Relaxed structures: Sc6Ge2PS3

In Sc6Ge2PS3, one S atom in 9 (site 2 of 2) was replaced by Cl or I. All runs used one cell of 36 atoms, in which the atoms and the lattice relaxed.

Cl substituting for S (site 2 of 2) in Sc6Ge2PS3 (P-1), 1 in 9, relaxed in r2SCAN:
36
Lattice="1.796 3.7831 -7.3726 6.4729 1.8867 7.3829 8.2678 -5.668 0.0158" pbc="T T T"
S 7.03 -0.003 -6.154
Ge 4.002 1.892 -4.899
Sc 6.602 1.892 -4.285
S 9.164 -1.894 -3.686
S 9.174 1.89 -3.667
Sc 3.49 -0.006 -3.069
Sc 11.766 -1.883 -3.048
Ge 6.108 0.003 -2.448
Ge 6.104 3.752 -2.409
Sc 8.674 -3.777 -1.797
Sc 8.681 0.01 -1.788
Sc 8.684 3.771 -1.769
S 11.308 -0.007 -1.194
S 3.039 1.897 -1.206
Sc 13.99 0.081 -0.673
Sc 5.678 -1.887 -0.611
Sc 5.714 1.816 -0.642
P 8.226 -1.888 -0.001
P 16.528 -0.003 0.028
P 8.262 1.894 0.023
Sc 10.703 -1.891 0.606
Sc 2.572 0.006 0.625
Sc 10.844 1.885 0.636
Cl 13.517 -1.888 1.245
S 5.231 0.006 1.241
Sc 7.852 -3.784 1.81
Sc 7.851 0.004 1.813
Sc 7.981 3.781 1.839
Ge 10.434 -3.771 2.471
Ge 10.435 -0.008 2.466
Sc 13.032 0.074 3.128
Sc 4.751 1.809 3.157
S 7.364 1.898 3.687
Sc 9.956 -1.886 4.305
Ge 12.584 -1.863 4.898
S 9.501 0 6.165

Cl substituting for S (site 2 of 2) in Sc6Ge2PS3 (P-1), 1 in 9, relaxed in PBEsol:
36
Lattice="1.7755 3.7294 -7.2761 6.3856 1.8597 7.2829 8.1599 -5.5875 0.0125" pbc="T T T"
S 6.938 0.002 -6.078
Ge 3.957 1.865 -4.827
Sc 6.547 1.863 -4.253
S 9.047 -1.864 -3.64
Sc 11.585 -1.856 -2.988
Sc 3.418 -0.005 -3.003
Ge 6.023 0.004 -2.425
Ge 6.021 3.696 -2.39
Sc 8.578 -3.724 -1.783
Sc 8.584 0.01 -1.774
Sc 8.588 3.718 -1.757
S 11.163 -0.004 -1.183
S 3.001 1.868 -1.192
Sc 5.593 -1.858 -0.585
Sc 13.797 0.071 -0.645
Sc 5.628 1.798 -0.607
P 8.119 -1.861 -0.007
P 8.156 1.866 0.019
P 8.154 5.585 0.008
Sc 10.584 -1.864 0.573
Sc 2.549 0.003 0.595
Sc 10.713 1.86 0.602
Cl 13.335 -1.861 1.221
S 5.159 0.002 1.222
Sc 7.73 -3.727 1.786
Sc 7.729 0.001 1.79
Sc 7.851 3.728 1.814
Ge 10.301 -3.717 2.442
Ge 10.302 -0.008 2.438
Sc 12.892 0.067 3.053
Sc 4.718 1.791 3.088
S 7.268 1.868 3.637
S 7.282 -1.865 3.653
Sc 9.797 -1.86 4.272
Ge 12.412 -1.835 4.824
S 9.377 -0.001 6.082

I substituting for S (site 2 of 2) in Sc6Ge2PS3 (P-1), 1 in 9, relaxed in r2SCAN:
36
Lattice="1.8137 3.8023 -7.4176 6.5027 1.906 7.4246 8.3156 -5.7071 0.0025" pbc="T T T"
S 7.082 0.012 -6.21
Ge 4.075 1.9 -4.919
Sc 6.67 1.904 -4.31
S 9.233 -1.899 -3.714
Sc 11.84 -1.899 -3.081
Sc 3.51 -0.013 -3.095
Ge 6.145 0.004 -2.468
Ge 6.14 3.738 -2.394
Sc 8.722 -3.805 -1.825
Sc 8.737 0.014 -1.806
Sc 8.742 3.793 -1.778
S 11.365 0.001 -1.221
S 3.04 1.899 -1.223
Sc 14.092 0.152 -0.757
Sc 5.765 1.75 -0.673
Sc 5.693 -1.903 -0.631
P 8.23 -1.901 -0.024
P 8.324 1.901 0.018
Sc 10.676 -1.906 0.579
Sc 2.582 0.007 0.631
Sc 10.904 1.899 0.633
I 13.555 -1.899 1.241
S 5.261 -0.015 1.249
Sc 7.899 -3.81 1.805
Sc 7.898 0.003 1.817
Sc 8.111 3.809 1.861
Ge 10.484 -3.799 2.475
Ge 10.485 -0.003 2.471
Sc 13.098 0.163 3.166
Sc 4.759 1.746 3.24
S 7.424 -1.903 3.721
S 7.409 1.904 3.713
Sc 10.002 -1.896 4.314
Ge 12.654 -1.836 4.879
S 9.545 0.005 6.194
P 6.504 1.906 7.421

I substituting for S (site 2 of 2) in Sc6Ge2PS3 (P-1), 1 in 9, relaxed in PBEsol:
36
Lattice="1.7919 3.7514 -7.3176 6.4146 1.8803 7.322 8.2051 -5.6296 0.0005" pbc="T T T"
S 6.988 0.018 -6.135
Ge 4.033 1.875 -4.84
Sc 6.618 1.875 -4.274
S 9.113 -1.869 -3.668
Sc 11.659 -1.871 -3.018
Sc 3.439 -0.014 -3.027
Ge 6.058 0.01 -2.442
Ge 6.054 3.675 -2.363
Sc 8.621 -3.754 -1.811
Sc 8.636 0.016 -1.792
Sc 8.644 3.741 -1.762
S 11.219 0.002 -1.205
S 3.004 1.873 -1.205
Sc 13.896 0.152 -0.738
Sc 5.599 -1.873 -0.609
Sc 5.675 1.722 -0.633
P 8.113 -1.874 -0.034
P 8.211 1.875 0.018
Sc 10.542 -1.88 0.541
Sc 2.558 0.004 0.603
Sc 10.77 1.877 0.602
I 13.366 -1.871 1.221
S 5.186 -0.021 1.234
Sc 7.777 -3.753 1.779
Sc 7.776 -0.003 1.795
Sc 7.986 3.759 1.84
Ge 10.353 -3.743 2.445
Ge 10.356 -0.006 2.442
Sc 12.961 0.174 3.092
Sc 4.726 1.715 3.181
S 7.329 -1.877 3.669
S 7.31 1.876 3.66
Sc 9.84 -1.87 4.281
Ge 12.478 -1.802 4.793
S 9.416 0.004 6.11
P 6.414 1.88 7.318
